Relaxed structures: ZrCoZn4

The amount of Cu in ZrCoZn4 was varied, by putting it in place of one Co atom in cells of 48 and 24 atoms. In each cell the atoms and the lattice relaxed.

ZrCoZn4 (Pmma), relaxed in PBEsol:
{"group": "Pmma", "cell": {"a": 6.72, "b": 4.026, "c": 6.457}, "sites": [["Co", "2e", 0.25, 0, 0.7542], ["Zn", "2a", 0, 0, 0], ["Zn", "2f", 0.25, 0.5, 0.0433], ["Zn", "4j", 0.0547, 0.5, 0.6864], ["Zr", "2e", 0.25, 0, 0.3856]]}

ZrCoZn4 (Pmma), relaxed in r2SCAN+rVV10:
{"group": "Pmma", "cell": {"a": 6.747, "b": 4.032, "c": 6.458}, "sites": [["Co", "2e", 0.25, 0, 0.7561], ["Zn", "2a", 0, 0, 0], ["Zn", "2f", 0.25, 0.5, 0.0427], ["Zn", "4j", 0.0558, 0.5, 0.687], ["Zr", "2e", 0.25, 0, 0.386]]}

ZrCoZn4 (Pmma), relaxed in HSEsol:
{"group": "Pmma", "cell": {"a": 6.793, "b": 4.03, "c": 6.41}, "sites": [["Co", "2e", 0.25, 0, 0.7576], ["Zn", "2a", 0, 0, 0], ["Zn", "2f", 0.25, 0.5, 0.0437], ["Zn", "4j", 0.0567, 0.5, 0.6871], ["Zr", "2e", 0.25, 0, 0.3923]]}

ZrCoZn4 (Pmma), relaxed in HSE06:
{"group": "Pmma", "cell": {"a": 6.874, "b": 4.079, "c": 6.481}, "sites": [["Co", "2e", 0.25, 0, 0.7574], ["Zn", "2a", 0, 0, 0], ["Zn", "2f", 0.25, 0.5, 0.045], ["Zn", "4j", 0.0574, 0.5, 0.6866], ["Zr", "2e", 0.25, 0, 0.3932]]}

Cu substituting for Co in ZrCoZn4 (Pmma), 12.5% Cu, relaxed in r2SCAN:
{"group": "Fmm2", "cell": {"a": 13.449, "b": 16.245, "c": 13.058}, "sites": [["Co", "4a", 0, 0, 0.0031], ["Co", "8b", 0.25, 0.25, 0.248], ["Co", "8c", 0, 0.2494, 0.0038], ["Co", "8d", 0.2495, 0, 0.2484], ["Cu", "4a", 0, 0, 0.5063], ["Zn", "8c", 0, 0.1245, 0.1448], ["Zn", "8c", 0, 0.1284, 0.6481], ["Zn", "8d", 0.1239, 0, 0.6297], ["Zn", "8d", 0.1273, 0, 0.1224], ["Zn", "16e", 0.0964, 0.1261, 0.4663], ["Zn", "16e", 0.0972, 0.1252, 0.9684], ["Zn", "16e", 0.1257, 0.2481, 0.1253], ["Zn", "16e", 0.1529, 0.1246, 0.2813], ["Zn", "16e", 0.153, 0.1254, 0.7826], ["Zn", "16e", 0.2464, 0.1249, 0.6034], ["Zr", "4a", 0, 0, 0.3059], ["Zr", "4a", 0, 0, 0.8206], ["Zr", "8b", 0.25, 0.25, 0.4315], ["Zr", "8c", 0, 0.2482, 0.3196], ["Zr", "8d", 0.2488, 0, 0.4314]]}

Cu substituting for Co in ZrCoZn4 (Pmma), 12.5% Cu, relaxed in PBEsol:
{"group": "Fmm2", "cell": {"a": 13.334, "b": 16.155, "c": 13.017}, "sites": [["Co", "4a", 0, 0, 0.0027], ["Co", "8b", 0.25, 0.25, 0.249], ["Co", "8c", 0, 0.2493, 0.003], ["Co", "8d", 0.25, 0, 0.2491], ["Cu", "4a", 0, 0, 0.5043], ["Zn", "8c", 0, 0.1244, 0.145], ["Zn", "8c", 0, 0.1286, 0.6483], ["Zn", "8d", 0.1231, 0, 0.6297], ["Zn", "8d", 0.1276, 0, 0.1224], ["Zn", "16e", 0.097, 0.1261, 0.466], ["Zn", "16e", 0.0981, 0.1251, 0.9683], ["Zn", "16e", 0.1257, 0.2479, 0.1253], ["Zn", "16e", 0.1522, 0.1254, 0.7829], ["Zn", "16e", 0.1522, 0.1246, 0.2814], ["Zn", "16e", 0.2462, 0.1248, 0.6031], ["Zr", "4a", 0, 0, 0.3051], ["Zr", "4a", 0, 0, 0.8205], ["Zr", "8b", 0.25, 0.25, 0.4321], ["Zr", "8c", 0, 0.2483, 0.3191], ["Zr", "8d", 0.2486, 0, 0.4319]]}

Cu substituting for Co in ZrCoZn4 (Pmma), 12.5% Cu, relaxed in r2SCAN+rVV10:
{"group": "Fmm2", "cell": {"a": 13.367, "b": 16.196, "c": 13.022}, "sites": [["Co", "4a", 0, 0, 0.0029], ["Co", "8b", 0.25, 0.25, 0.2483], ["Co", "8c", 0, 0.2494, 0.0037], ["Co", "8d", 0.2496, 0, 0.2485], ["Cu", "4a", 0, 0, 0.5058], ["Zn", "8c", 0, 0.1245, 0.1447], ["Zn", "8c", 0, 0.1284, 0.6478], ["Zn", "8d", 0.1237, 0, 0.6296], ["Zn", "8d", 0.1273, 0, 0.1223], ["Zn", "16e", 0.0965, 0.1261, 0.4663], ["Zn", "16e", 0.0975, 0.1251, 0.9685], ["Zn", "16e", 0.1257, 0.248, 0.1253], ["Zn", "16e", 0.1527, 0.1246, 0.2813], ["Zn", "16e", 0.1527, 0.1254, 0.7826], ["Zn", "16e", 0.2464, 0.1249, 0.6035], ["Zr", "4a", 0, 0, 0.3058], ["Zr", "4a", 0, 0, 0.8202], ["Zr", "8b", 0.25, 0.25, 0.4319], ["Zr", "8c", 0, 0.2482, 0.3193], ["Zr", "8d", 0.2487, 0, 0.4317]]}

Cu substituting for Co in ZrCoZn4 (Pmma), 12.5% Cu, relaxed in HSEsol:
{"group": "Fmm2", "cell": {"a": 13.447, "b": 16.212, "c": 12.931}, "sites": [["Co", "4a", 0, 0, 0.0018], ["Co", "8b", 0.25, 0.25, 0.2478], ["Co", "8c", 0, 0.2493, 0.004], ["Co", "8d", 0.2485, 0, 0.249], ["Cu", "4a", 0, 0, 0.5085], ["Zn", "8c", 0, 0.1244, 0.1449], ["Zn", "8c", 0, 0.1288, 0.6484], ["Zn", "8d", 0.1253, 0, 0.6307], ["Zn", "8d", 0.1267, 0, 0.1221], ["Zn", "16e", 0.0964, 0.1265, 0.4666], ["Zn", "16e", 0.097, 0.1253, 0.9685], ["Zn", "16e", 0.1258, 0.2482, 0.1251], ["Zn", "16e", 0.1526, 0.1248, 0.281], ["Zn", "16e", 0.1535, 0.1255, 0.7822], ["Zn", "16e", 0.2467, 0.1251, 0.6031], ["Zr", "4a", 0, 0, 0.3074], ["Zr", "4a", 0, 0, 0.8222], ["Zr", "8b", 0.25, 0.25, 0.4287], ["Zr", "8c", 0, 0.2482, 0.3225], ["Zr", "8d", 0.2485, 0, 0.4286]]}

Cu substituting for Co in ZrCoZn4 (Pmma), 12.5% Cu, relaxed in HSE06:
{"group": "Fmm2", "cell": {"a": 13.599, "b": 16.417, "c": 13.077}, "sites": [["Co", "4a", 0, 0, 0.0013], ["Co", "8b", 0.25, 0.25, 0.2482], ["Co", "8c", 0, 0.2493, 0.0038], ["Co", "8d", 0.2483, 0, 0.2494], ["Cu", "4a", 0, 0, 0.5084], ["Zn", "8c", 0, 0.1244, 0.1456], ["Zn", "8c", 0, 0.1289, 0.6492], ["Zn", "8d", 0.1254, 0, 0.631], ["Zn", "8d", 0.1266, 0, 0.122], ["Zn", "16e", 0.0962, 0.1266, 0.4663], ["Zn", "16e", 0.0968, 0.1253, 0.9684], ["Zn", "16e", 0.1258, 0.2482, 0.1251], ["Zn", "16e", 0.1528, 0.1248, 0.2811], ["Zn", "16e", 0.1538, 0.1255, 0.7825], ["Zn", "16e", 0.2466, 0.1251, 0.6024], ["Zr", "4a", 0, 0, 0.3074], ["Zr", "4a", 0, 0, 0.8226], ["Zr", "8b", 0.25, 0.25, 0.4282], ["Zr", "8c", 0, 0.2482, 0.3232], ["Zr", "8d", 0.2484, 0, 0.4281]]}

Cu substituting for Co in ZrCoZn4 (Pmma), 25% Cu, relaxed in r2SCAN:
{"group": "Fmm2", "cell": {"a": 8.143, "b": 13.331, "c": 13.168}, "sites": [["Co", "4a", 0, 0, 0.9963], ["Co", "8c", 0, 0.2485, 0.7502], ["Cu", "4a", 0, 0, 0.493], ["Zn", "8b", 0.25, 0.25, 0.3973], ["Zn", "8c", 0, 0.1256, 0.3703], ["Zn", "8c", 0, 0.127, 0.8769], ["Zn", "8d", 0.246, 0, 0.8538], ["Zn", "16e", 0.2482, 0.0969, 0.0336], ["Zn", "16e", 0.2496, 0.1525, 0.2179], ["Zr", "4a", 0, 0, 0.1784], ["Zr", "4a", 0, 0, 0.6924], ["Zr", "8c", 0, 0.2478, 0.5686]]}

Cu substituting for Co in ZrCoZn4 (Pmma), 25% Cu, relaxed in PBEsol:
{"group": "Fmm2", "cell": {"a": 8.097, "b": 13.226, "c": 13.123}, "sites": [["Co", "4a", 0, 0, 0.9971], ["Co", "8c", 0, 0.2484, 0.7495], ["Cu", "4a", 0, 0, 0.494], ["Zn", "8b", 0.25, 0.25, 0.3977], ["Zn", "8c", 0, 0.1255, 0.3703], ["Zn", "8c", 0, 0.1269, 0.8768], ["Zn", "8d", 0.2462, 0, 0.8534], ["Zn", "16e", 0.2483, 0.0975, 0.0338], ["Zn", "16e", 0.2494, 0.1518, 0.2177], ["Zr", "4a", 0, 0, 0.179], ["Zr", "4a", 0, 0, 0.6927], ["Zr", "8c", 0, 0.2481, 0.568]]}

Cu substituting for Co in ZrCoZn4 (Pmma), 25% Cu, relaxed in r2SCAN+rVV10:
{"group": "Fmm2", "cell": {"a": 8.113, "b": 13.265, "c": 13.126}, "sites": [["Co", "4a", 0, 0, 0.9964], ["Co", "8c", 0, 0.2486, 0.7502], ["Cu", "4a", 0, 0, 0.4932], ["Zn", "8b", 0.25, 0.25, 0.3971], ["Zn", "8c", 0, 0.1256, 0.3705], ["Zn", "8c", 0, 0.127, 0.8769], ["Zn", "8d", 0.2462, 0, 0.854], ["Zn", "16e", 0.2483, 0.0971, 0.0335], ["Zn", "16e", 0.2496, 0.1523, 0.2179], ["Zr", "4a", 0, 0, 0.1787], ["Zr", "4a", 0, 0, 0.6924], ["Zr", "8c", 0, 0.2479, 0.5683]]}

Cu substituting for Co in ZrCoZn4 (Pmma), 25% Cu, relaxed in HSEsol:
{"group": "Fmm2", "cell": {"a": 8.152, "b": 13.252, "c": 13.084}, "sites": [["Co", "4a", 0, 0, 0.997], ["Co", "8c", 0, 0.248, 0.7492], ["Cu", "4a", 0, 0, 0.4924], ["Zn", "8b", 0.25, 0.25, 0.3973], ["Zn", "8c", 0, 0.126, 0.3692], ["Zn", "8c", 0, 0.1274, 0.8775], ["Zn", "8d", 0.2443, 0, 0.8541], ["Zn", "16e", 0.2475, 0.0969, 0.0335], ["Zn", "16e", 0.2494, 0.1524, 0.2181], ["Zr", "4a", 0, 0, 0.1751], ["Zr", "4a", 0, 0, 0.6917], ["Zr", "8c", 0, 0.2465, 0.5715]]}

Cu substituting for Co in ZrCoZn4 (Pmma), 25% Cu, relaxed in HSE06:
{"group": "Fmm2", "cell": {"a": 8.252, "b": 13.41, "c": 13.233}, "sites": [["Co", "4a", 0, 0, 0.9973], ["Co", "8c", 0, 0.248, 0.7488], ["Cu", "4a", 0, 0, 0.4926], ["Zn", "8b", 0.25, 0.25, 0.3979], ["Zn", "8c", 0, 0.1261, 0.3689], ["Zn", "8c", 0, 0.1275, 0.8775], ["Zn", "8d", 0.244, 0, 0.8536], ["Zn", "16e", 0.2471, 0.0968, 0.0337], ["Zn", "16e", 0.2495, 0.1526, 0.2179], ["Zr", "4a", 0, 0, 0.1745], ["Zr", "4a", 0, 0, 0.6917], ["Zr", "8c", 0, 0.2462, 0.572]]}
